Relaxed structures: HfTi2

Films of HfTi2 with (100) faces were cut to different thicknesses. Each has the bulk's composition, and bare surfaces. Indices refer to the conventional cell of the ordered crystal (C2/m). On the cubic axes of the simpler crystal in which Ti and Hf aren't told apart, (100) is of the type {111}. The in-plane lattice was held at the bulk's, and all atoms relaxed.

HfTi2 (C2/m), relaxed in PBEsol (Quantum ESPRESSO):
{"group": "C2/m", "cell": {"a": 5.13, "b": 8.939, "c": 5.088, "beta": 109.19}, "sites": [["Hf", "4g", 0, 0.3333, 0], ["Ti", "2a", 0, 0, 0], ["Ti", "2d", 0, 0.5, 0.5], ["Ti", "4h", 0, 0.1595, 0.5]]}

The (100) surface of HfTi2 (C2/m), 4.8 Å film, relaxed in PBEsol (Quantum ESPRESSO):
12
Lattice="8.9377 0 0 0 5.0895 0 0 0 15.4183" pbc="T T F"
Hf 1.587 4.222 6.418
Hf 7.35 4.222 6.418
Ti 0 1.613 6.635
Ti 3 1.751 6.754
Ti 5.938 1.751 6.754
Ti 4.469 4.25 6.899
Ti 0 3.394 8.519
Ti 1.469 0.803 8.664
Ti 7.468 0.803 8.664
Ti 4.469 0.941 8.783
Hf 2.882 3.422 9
Hf 6.056 3.422 9

The (100) surface of HfTi2 (C2/m), 7.3 Å film, relaxed in PBEsol (Quantum ESPRESSO):
18
Lattice="8.9377 0 0 0 5.0895 0 0 0 17.8365" pbc="T T F"
Hf 1.469 4.294 6.466
Hf 7.468 4.294 6.466
Ti 4.469 4.289 6.631
Ti 3.012 1.584 6.721
Ti 5.926 1.584 6.721
Ti 0 1.701 6.745
Ti 1.447 0.854 8.918
Ti 4.469 0.854 8.918
Ti 7.491 0.854 8.918
Ti 0 3.399 8.918
Hf 2.928 3.399 8.918
Hf 6.01 3.399 8.918
Ti 0 0.008 11.092
Ti 3.012 0.125 11.116
Ti 5.926 0.125 11.116
Ti 4.469 2.509 11.206
Hf 1.469 2.504 11.37
Hf 7.468 2.504 11.37

The (100) surface of HfTi2 (C2/m), 9.7 Å film, relaxed in PBEsol (Quantum ESPRESSO):
24
Lattice="8.9377 0 0 0 5.0895 0 0 0 20.2548" pbc="T T F"
Hf 1.505 4.392 6.368
Hf 7.433 4.392 6.368
Ti 4.469 4.47 6.654
Ti 3.03 1.685 6.803
Ti 5.908 1.685 6.803
Ti 0 1.759 6.757
Ti 0 3.569 8.695
Hf 2.942 3.538 8.837
Hf 5.996 3.538 8.837
Ti 1.442 0.869 8.882
Ti 7.496 0.869 8.882
Ti 4.469 0.977 9.083
Ti 0 4.977 11.172
Hf 1.527 2.415 11.418
Hf 7.411 2.415 11.418
Ti 3.027 5.084 11.372
Ti 5.91 5.084 11.372
Ti 4.469 2.385 11.559
Ti 4.469 4.194 13.497
Ti 1.439 4.268 13.452
Ti 7.499 4.268 13.452
Ti 0 1.483 13.601
Hf 2.964 1.561 13.887
Hf 5.974 1.561 13.887
